Relaxed structures: La3AgN

One point defect at a time was put into La3AgN: La vacancy (14-fold site); N interstitial. The perfect cell has 30 atoms. Its lattice was held, and the atoms relaxed.

La3AgN (Cmcm), relaxed in PBEsol (VASP):
{"group": "Cmcm", "cell": {"a": 3.689, "b": 13.447, "c": 10.005}, "sites": [["Ag", "4c", 0, 0.2518, 0.75], ["La", "4c", 0, 0.0528, 0.25], ["La", "8f", 0, 0.3782, 0.0523], ["N", "4a", 0, 0, 0]]}

A neutral La vacancy (14-fold site) in La3AgN (Cmcm), 30-atom cell, relaxed in PBEsol (VASP):
{"group": "Amm2", "cell": {"a": 10.005, "b": 11.068, "c": 13.447}, "sites": [["Ag", "2a", 0, 0, 0.0796], ["Ag", "2b", 0.5, 0, 0.5885], ["Ag", "4d", 0, 0.1324, 0.5708], ["Ag", "4e", 0.5, 0.1967, 0.0803], ["La", "2b", 0.5, 0, 0.2578], ["La", "4c", 0.1995, 0, 0.7253], ["La", "4c", 0.3099, 0, 0.9642], ["La", "4d", 0, 0.1625, 0.8956], ["La", "4e", 0.5, 0.1663, 0.7873], ["La", "8f", 0.1882, 0.1671, 0.211], ["La", "8f", 0.292, 0.1526, 0.4518], ["N", "4c", 0.2683, 0, 0.317], ["N", "8f", 0.2478, 0.176, 0.839]]}

A neutral N interstitial in La3AgN (Cmcm), 30-atom cell, relaxed in PBEsol (VASP):
31
Lattice="5.5338 6.7233 0 -5.5338 6.7233 0 0 0 10.005" pbc="T T T"
N -1.905 6.647 0.025
N 1.713 6.727 0.035
N 0.014 13.405 0.026
La 3.617 5.132 0.455
La -3.745 5.015 0.57
La -0.049 5.049 0.555
La -0.058 0.676 2.501
Ag -1.852 3.317 2.501
Ag 1.916 3.334 2.501
La -1.911 7.352 2.501
La 1.789 7.451 2.501
Ag -0.239 10.07 2.501
La -3.745 5.015 4.432
La -0.049 5.049 4.448
La 3.617 5.132 4.548
N -1.905 6.647 4.978
N 1.713 6.727 4.968
N 0.014 13.405 4.976
La -3.707 8.313 5.482
La -0.114 8.349 5.496
La 3.644 8.325 5.61
Ag 0.053 3.324 7.504
La -1.891 5.95 7.504
La 1.608 5.992 7.504
N 3.634 6.985 7.504
Ag 1.739 10.039 7.504
Ag -1.971 10.095 7.504
La 0.089 12.651 7.504
La 3.644 8.325 9.397
La -3.707 8.313 9.525
La -0.114 8.349 9.511
